Relaxed structures: Ag2Cu2O3

In Ag2Cu2O3, one O atom in 12 (next to 4 Cu) was replaced by N, P or As. All runs used one cell of 28 atoms, in which the atoms and the lattice relaxed.

Ag2Cu2O3 (Fddd), spin-polarized, relaxed in PBEsol:
{"group": "Fddd", "origin": 2, "cell": {"a": 8.308, "b": 8.31, "c": 10.554}, "sites": [["Ag", "16d", 0, 0, 0.5], ["Cu", "16c", 0, 0, 0], ["O", "8a", 0.125, 0.125, 0.125], ["O", "16g", 0.125, 0.125, 0.3631]]}

Ag2Cu2O3 (started in Fddd), spin-polarized, relaxed in r2SCAN (doubtful):
{"group": "I4_1/amd", "origin": 2, "cell": {"a": 5.877, "c": 10.718}, "sites": [["Ag", "8c", 0, 0, 0], ["Cu", "8d", 0, 0, 0.5], ["O", "4b", 0, 0.25, 0.375], ["O", "8e", 0, 0.25, 0.1367]]}

N substituting for O (next to 4 Cu) in Ag2Cu2O3 (Fddd), 1 in 12, spin-polarized, relaxed in PBEsol:
{"group": "C222", "cell": {"a": 8.3, "b": 10.54, "c": 8.295}, "sites": [["Ag", "8l", 0.1251, 0.3707, 0.8734], ["Ag", "8l", 0.1256, 0.1239, 0.6242], ["Cu", "8l", 0.1241, 0.3744, 0.3734], ["Cu", "8l", 0.1251, 0.1215, 0.1226], ["N", "2a", 0, 0, 0], ["O", "2c", 0, 0.5, 0.5], ["O", "4g", 0, 0.2339, 0], ["O", "4h", 0, 0.2606, 0.5], ["O", "4k", 0.25, 0.25, 0.245], ["O", "8l", 0.2484, 0.4889, 0.2475]]}

N substituting for O (next to 4 Cu) in Ag2Cu2O3 (Fddd), 1 in 12, spin-polarized, relaxed in r2SCAN (doubtful):
{"group": "C222", "cell": {"a": 8.299, "b": 10.682, "c": 8.309}, "sites": [["Ag", "8l", 0.1242, 0.3708, 0.8739], ["Ag", "8l", 0.1262, 0.1234, 0.6246], ["Cu", "8l", 0.1238, 0.3743, 0.3742], ["Cu", "8l", 0.1256, 0.1215, 0.1231], ["N", "2a", 0, 0, 0], ["O", "2c", 0, 0.5, 0.5], ["O", "4g", 0, 0.2317, 0], ["O", "4h", 0, 0.2599, 0.5], ["O", "4k", 0.25, 0.25, 0.243], ["O", "8l", 0.2479, 0.4879, 0.2468]]}

P substituting for O (next to 4 Cu) in Ag2Cu2O3 (Fddd), 1 in 12, spin-polarized, relaxed in PBEsol:
{"group": "C222", "cell": {"a": 8.425, "b": 10.679, "c": 8.377}, "sites": [["Ag", "8l", 0.1243, 0.1232, 0.6262], ["Ag", "8l", 0.128, 0.3784, 0.8766], ["Cu", "8l", 0.1235, 0.3756, 0.3821], ["Cu", "8l", 0.1307, 0.1386, 0.1384], ["O", "2c", 0, 0.5, 0.5], ["O", "4g", 0, 0.2412, 0], ["O", "4h", 0, 0.2594, 0.5], ["O", "4k", 0.25, 0.25, 0.2756], ["O", "8l", 0.2475, 0.4848, 0.254], ["P", "2a", 0, 0, 0]]}

P substituting for O (next to 4 Cu) in Ag2Cu2O3 (Fddd), 1 in 12, spin-polarized, relaxed in r2SCAN (doubtful):
{"group": "C222", "cell": {"a": 8.451, "b": 10.801, "c": 8.415}, "sites": [["Ag", "8l", 0.1246, 0.3748, 0.8739], ["Ag", "8l", 0.1262, 0.1232, 0.6249], ["Cu", "8l", 0.1232, 0.3753, 0.382], ["Cu", "8l", 0.1336, 0.1351, 0.1383], ["O", "2c", 0, 0.5, 0.5], ["O", "4g", 0, 0.2357, 0], ["O", "4h", 0, 0.2586, 0.5], ["O", "4k", 0.25, 0.25, 0.268], ["O", "8l", 0.2456, 0.486, 0.2526], ["P", "2a", 0, 0, 0]]}

As substituting for O (next to 4 Cu) in Ag2Cu2O3 (Fddd), 1 in 12, spin-polarized, relaxed in PBEsol:
{"group": "C222", "cell": {"a": 8.436, "b": 10.713, "c": 8.426}, "sites": [["Ag", "8l", 0.1232, 0.1227, 0.6268], ["Ag", "8l", 0.129, 0.3812, 0.8781], ["As", "2a", 0, 0, 0], ["Cu", "8l", 0.1242, 0.3764, 0.3849], ["Cu", "8l", 0.132, 0.1448, 0.1429], ["O", "2c", 0, 0.5, 0.5], ["O", "4g", 0, 0.2437, 0], ["O", "4h", 0, 0.2593, 0.5], ["O", "4k", 0.25, 0.25, 0.2851], ["O", "8l", 0.2487, 0.4834, 0.2546]]}

As substituting for O (next to 4 Cu) in Ag2Cu2O3 (Fddd), 1 in 12, spin-polarized, relaxed in r2SCAN (doubtful):
{"group": "C222", "cell": {"a": 8.483, "b": 10.829, "c": 8.458}, "sites": [["Ag", "8l", 0.125, 0.3765, 0.8746], ["Ag", "8l", 0.1256, 0.1232, 0.6253], ["As", "2a", 0, 0, 0], ["Cu", "8l", 0.1237, 0.3759, 0.3846], ["Cu", "8l", 0.1353, 0.1399, 0.143], ["O", "2c", 0, 0.5, 0.5], ["O", "4g", 0, 0.2372, 0], ["O", "4h", 0, 0.2586, 0.5], ["O", "4k", 0.25, 0.25, 0.2765], ["O", "8l", 0.2462, 0.4854, 0.2534]]}
